Cubic Mg4ZnCd3Hg4 from first principles

This crystal was built from MgZnIn (F-43m) by replacing 75% of the Zn by Cd in an ordered pattern, then replacing In by Hg.

Our DFT code relaxed the cell in r2SCAN, with our DFT code's soft PAW datasets, plane waves to 500 eV, Gaussian smearing of 0.1 eV. A copy was also relaxed with the hybrid HSE06 (our DFT code) and PBEsol (our DFT code).

Computing times, on virtual CPUs of a shared Intel Xeon server
Method | k-points | One run
r2SCAN (our DFT code) | 5×5×5 | 78 s on 1 CPU
PBEsol (our DFT code) | 5×5×5 | 61 s on 1 CPU
r2SCAN+SOC (our DFT code) | 5×5×5 | 1.9 min on 2 CPUs
MS-PBEl (VASP) | 5×5×5 | not given
HSEsol (our DFT code) | 5×5×5 | 1.7 min on 8 CPUs
HSE06 (our DFT code) | 5×5×5 | 98 s on 8 CPUs
One run is the wall time to compute the 12-atom cell from scratch, at fixed geometry with those k-points, plus any analysis of its bands, orbitals and charges, which differs between methods.

A machine-learned potential finds that this structure, once disturbed, distorts and gains at least 77 meV per atom. HSE06 tends to make a metal's bands too wide and its moments too large, so a GGA is often nearer to measurement. The density of states is a broadened average over interpolated bands, and can be 20% or more from the value at the Fermi level itself.

The crystal is cubic (P-43m). Its primitive cell in extended XYZ format, in Å:
12
Lattice="0 6.5571 0 0 0 6.5571 6.5571 0 0" pbc="T T T"
Mg 6.496 0.062 0.062
Mg 3.34 0.062 3.217
Mg 3.34 3.217 0.062
Mg 6.496 3.217 3.217
Cd 4.918 4.918 4.918
Cd 1.639 4.918 1.639
Cd 1.639 1.639 4.918
Zn 4.918 1.639 1.639
Hg 3.354 3.203 3.203
Hg 6.482 3.203 0.076
Hg 6.482 0.076 3.203
Hg 3.354 0.076 0.076

Property | r2SCAN | HSE06 | PBEsol
Formation energy (eV/atom) | 0.000 | −0.006 | −0.038
Volume per atom (Å³) | 23.49 | 24.14 | 23.05
Bulk modulus (GPa) | n/a | n/a | 49
Density of states within 0.4 eV of E_F (states/eV per atom) | 0.37 | 0.34 | 0.38
Shear modulus (GPa) | n/a | n/a | 8
Debye temperature from elasticity (K) | n/a | n/a | 117

It has no band gap in r2SCAN. It has none in HSEsol or HSE06 either.

At 0 K, r2SCAN finds no imaginary vibration at the zone centre, though the machine-learned potential PET-OMAD-S finds almost no stiffness against one strain.